Relaxed structures: Mo5B2Si

In Mo5B2Si, one Si atom in 4 was replaced by Zn or Ga. All runs used one cell of 32 atoms, in which the atoms and the lattice relaxed.

Mo5B2Si (Fmmm), relaxed in PBEsol (VASP):
{"group": "Fmmm", "cell": {"a": 8.483, "b": 8.491, "c": 11.028}, "sites": [["B", "8g", 0.1215, 0, 0.5], ["B", "8h", 0, 0.1213, 0], ["Mo", "8e", 0.25, 0.25, 0], ["Mo", "16m", 0, 0.1645, 0.3605], ["Mo", "16n", 0.1644, 0, 0.1395], ["Si", "8f", 0.25, 0.25, 0.25]]}

Zn substituting for Si in Mo5B2Si (Fmmm), 1 in 4, relaxed in PBEsol (VASP):
{"group": "C222", "cell": {"a": 8.502, "b": 11.025, "c": 8.499}, "sites": [["B", "4k", 0.25, 0.25, 0.1275], ["B", "4k", 0.25, 0.25, 0.3724], ["B", "8l", 0.1278, 0.2492, 0.7501], ["Mo", "4g", 0, 0.2477, 0], ["Mo", "4h", 0, 0.2497, 0.5], ["Mo", "8l", 0.0856, 0.3891, 0.2501], ["Mo", "8l", 0.087, 0.1109, 0.2531], ["Mo", "8l", 0.2464, 0.3892, 0.9133], ["Mo", "8l", 0.2491, 0.3895, 0.5865], ["Si", "2b", 0, 0.5, 0], ["Si", "2c", 0, 0.5, 0.5], ["Si", "2d", 0, 0, 0.5], ["Zn", "2a", 0, 0, 0]]}

Ga substituting for Si in Mo5B2Si (Fmmm), 1 in 4, relaxed in PBEsol (VASP):
{"group": "C222", "cell": {"a": 8.507, "b": 11.037, "c": 8.503}, "sites": [["B", "4k", 0.25, 0.25, 0.1277], ["B", "4k", 0.25, 0.25, 0.3726], ["B", "8l", 0.1278, 0.2494, 0.7498], ["Ga", "2a", 0, 0, 0], ["Mo", "4g", 0, 0.2494, 0], ["Mo", "4h", 0, 0.2499, 0.5], ["Mo", "8l", 0.0858, 0.3895, 0.2503], ["Mo", "8l", 0.0868, 0.1115, 0.2532], ["Mo", "8l", 0.2465, 0.3887, 0.9128], ["Mo", "8l", 0.2492, 0.3895, 0.5859], ["Si", "2b", 0, 0.5, 0], ["Si", "2c", 0, 0.5, 0.5], ["Si", "2d", 0, 0, 0.5]]}
